Relaxed structures: Nb3S5

One point defect at a time was put into Nb3S5: S vacancy (site 5 of 10); Nb vacancy (site 2 of 6). The perfect cell has 32 atoms. Its lattice was held, and the atoms relaxed.

A neutral S vacancy (site 5 of 10) in Nb3S5 (P1), 32-atom cell, relaxed in r2SCAN:
31
Lattice="3.9016 6.8818 -0.0032 2.9262 -4.0664 -7.3307 -4.8453 2.8162 -7.3338" pbc="T T T"
S -0.958 0.951 -13.983
S 2.97 5.135 -12.444
Nb -1.919 0.392 -11.696
S 0.061 5.79 -11.092
S -0.892 2.451 -11.007
Nb 1.065 1.13 -10.316
S 2.034 3.357 -9.6
Nb 1.05 5.602 -8.954
Nb 2.899 -1.269 -8.948
Nb -1.898 1.989 -8.866
Nb 3.948 1.934 -8.812
S -0.903 4.222 -8.167
S 4.902 4.15 -8.126
S 1.904 0.661 -8.003
S 0.086 7.552 -7.991
Nb 0.989 2.815 -7.356
Nb -0.937 9.688 -7.327
S -0.967 1.473 -6.658
S 2.005 4.999 -6.673
S 4.901 1.432 -6.6
Nb -1.922 3.645 -5.921
Nb 3.923 3.587 -5.905
S 1.007 -1.132 -5.162
S 1.966 2.257 -5.158
S -0.912 5.793 -5.154
Nb 0.988 4.395 -4.412
S -1.018 2.974 -3.772
S 1.994 6.525 -3.689
Nb 3.979 5.172 -2.943
S 1.005 0.526 -2.249
S 2.063 3.825 -2.19

A neutral S vacancy (site 5 of 10) in Nb3S5 (P1), 32-atom cell, relaxed in PBEsol:
31
Lattice="3.8548 6.7619 0.018 2.8889 -4.0168 -7.2407 -4.788 2.745 -7.2252" pbc="T T T"
Nb 1.958 5.483 -14.438
S -0.949 0.922 -13.787
S 2.933 4.974 -12.243
Nb -1.889 0.352 -11.535
S -0.884 2.426 -10.874
S 0.058 5.629 -10.936
Nb 1.031 1.073 -10.164
S 2.011 3.269 -9.475
Nb 2.856 -1.259 -8.84
Nb 1.061 5.497 -8.822
Nb -1.866 1.93 -8.738
Nb 3.899 1.857 -8.674
S -0.901 4.148 -8.06
S 4.822 4.062 -8.014
S 1.859 0.617 -7.853
S 0.078 7.395 -7.825
Nb 0.972 2.751 -7.24
S 1.982 4.917 -6.556
S 4.842 1.347 -6.479
S -0.958 1.396 -6.54
Nb 3.869 3.502 -5.813
Nb -1.903 3.567 -5.84
S 0.998 -1.098 -5.117
S 1.938 2.163 -5.058
S -0.901 5.706 -5.074
Nb 0.978 4.296 -4.33
S -1.022 2.883 -3.73
S 1.969 6.425 -3.626
Nb 3.941 5.07 -2.885
S 1 0.527 -2.238
S 2.073 3.723 -2.135

A neutral Nb vacancy (site 2 of 6) in Nb3S5 (P1), 32-atom cell, relaxed in r2SCAN:
31
Lattice="3.9016 6.8818 -0.0032 2.9262 -4.0664 -7.3307 -4.8453 2.8162 -7.3338" pbc="T T T"
S -0.925 0.933 -14.015
S 2.96 5.107 -12.508
Nb -1.915 0.381 -11.763
S -0.884 2.499 -11.028
S 0.087 5.893 -11.023
Nb 1.031 1.104 -10.27
S 2 3.269 -9.558
S -0.957 -0.182 -9.542
Nb 2.952 -1.228 -8.974
Nb 3.926 1.916 -8.818
Nb -1.886 2.008 -8.829
S 4.919 4.144 -8.129
S -0.899 4.164 -8.123
S 0.076 7.542 -8.102
S 1.921 0.64 -7.948
Nb -4.802 2.791 -7.385
Nb 1.01 2.816 -7.317
S -0.953 1.448 -6.633
S 4.93 1.475 -6.604
S 1.978 4.95 -6.604
Nb -1.906 3.6 -5.944
Nb 3.927 3.631 -5.868
S 0.991 -1.09 -5.186
S 2.01 2.244 -5.127
S -0.915 5.73 -5.139
Nb 1.004 4.364 -4.383
S -1.011 2.957 -3.766
S 1.953 6.537 -3.695
Nb 3.951 5.236 -2.99
S 1 0.561 -2.279
S 2.115 3.84 -2.177

A neutral Nb vacancy (site 2 of 6) in Nb3S5 (P1), 32-atom cell, relaxed in PBEsol:
31
Lattice="3.8548 6.7619 0.018 2.8889 -4.0168 -7.2407 -4.788 2.745 -7.2252" pbc="T T T"
S -0.915 0.901 -13.819
S 2.922 4.935 -12.302
Nb -1.888 0.329 -11.605
S -0.877 2.447 -10.887
S 0.086 5.726 -10.834
Nb 1.016 1.053 -10.122
S -0.951 -0.243 -9.395
S 1.975 3.216 -9.437
Nb 2.912 -1.231 -8.853
Nb -1.856 1.945 -8.702
Nb 3.879 1.853 -8.687
S -0.898 4.107 -8.021
S 4.839 4.064 -8.014
S 0.081 7.352 -7.951
S 1.881 0.605 -7.806
Nb -4.75 2.719 -7.273
Nb 0.989 2.759 -7.215
S -0.944 1.376 -6.518
S 4.869 1.389 -6.485
S 1.956 4.878 -6.507
Nb -1.893 3.526 -5.853
Nb 3.884 3.542 -5.779
S 0.982 -1.061 -5.139
S -0.903 5.651 -5.066
S 1.98 2.162 -5.034
Nb 0.992 4.278 -4.301
S -1.012 2.87 -3.718
S 1.93 6.451 -3.641
Nb 3.904 5.141 -2.933
S 1.001 0.555 -2.262
S 2.118 3.748 -2.123
